Tetragonal Ti2Ni2CuAl5 from first principles

The starting structure is a calculated one from the Alexandria database (agm005130734).

The geometry is from r2SCAN (our DFT code, 500 eV cutoff) under symmetry constraints. Single-point runs followed with the hybrid HSE06 (our DFT code). Values from PBEsol (our DFT code) follow a separate relaxation.

Computing times, on virtual CPUs of a shared Intel Xeon server
Method | k-points | One run
r2SCAN (our DFT code) | 4×4×9 | 1.8 min on 2 CPUs
r2SCAN (VASP) | 4×4×9 | not given
PBEsol (our DFT code) | 4×4×9 | 2 min on 1 CPU
MVS (VASP) | 4×4×9 | not given
r2SCAN (our DFT code, second run) | 4×4×9 | 97 s on 2 CPUs
HSE12 (our DFT code) | 4×4×9 | 2.4 min on 8 CPUs
HSE06 (our DFT code) | 4×4×9 | 2.3 min on 8 CPUs
One run is the wall time to compute the 20-atom cell from scratch, at fixed geometry with those k-points, plus any analysis of its bands, orbitals and charges, which differs between methods.

The properties listed below are for a state with no moment on Ni. HSE06 tends to make a metal's bands too wide and its moments too large, so a GGA is often nearer to measurement. The density of states is a broadened average over interpolated bands, and can be 20% or more from the value at the Fermi level itself.

The crystal is tetragonal (P4/mbm). Its primitive cell in extended XYZ format, in Å:
20
Lattice="8.6954 0 0 0 8.6954 0 0 0 3.7524" pbc="T T T"
Al 0 4.348 1.876
Al 4.348 0 1.876
Al 0.538 1.799 1.876
Al 8.158 6.896 1.876
Al 6.896 0.538 1.876
Al 1.799 8.158 1.876
Al 4.886 2.548 1.876
Al 3.81 6.147 1.876
Al 2.548 3.81 1.876
Al 6.147 4.886 1.876
Ti 1.58 5.928 0
Ti 7.115 2.768 0
Ti 2.768 1.58 0
Ti 5.928 7.115 0
Ni 3.343 7.69 0
Ni 5.353 1.005 0
Ni 1.005 3.343 0
Ni 7.69 5.353 0
Cu 0 0 0
Cu 4.348 4.348 0

Property | Method and value
Formation energy (eV/atom) | r2SCAN gives −0.459, PBEsol gives −0.437
Volume per atom (Å³) | r2SCAN gives 14.19, PBEsol gives 14.08
Bulk modulus (GPa) | PBEsol gives 135
Density of states within 0.4 eV of E_F (states/eV per atom) | r2SCAN gives 0.43, HSE06 gives 0.29, PBEsol gives 0.47
Shear modulus (GPa) | PBEsol gives 70
Debye temperature from elasticity (K) | PBEsol gives 521

It has no band gap in r2SCAN. It has none in HSE12 or HSE06 either. The force field EAM disagrees on the shear modulus, giving 19 GPa.

At 0 K, PBEsol finds no imaginary vibration at the zone centre.